Relaxed structures: TaC

In TaC, every Ta atom was replaced by Ti, Zr or Nb. Each began in the structure of TaC, and the atoms and the lattice relaxed within its symmetry.

TaC (Fm-3m), relaxed in SCAN (VASP):
{"group": "Fm-3m", "cell": {"a": 4.446}, "sites": [["C", "4b", 0, 0, 0.5], ["Ta", "4a", 0, 0, 0]]}

ZrC (Fm-3m), held on the lattice of TaC, relaxed in SCAN (VASP):
{"group": "Fm-3m", "cell": {"a": 4.446}, "sites": [["C", "4b", 0, 0, 0.5], ["Zr", "4a", 0, 0, 0]]}
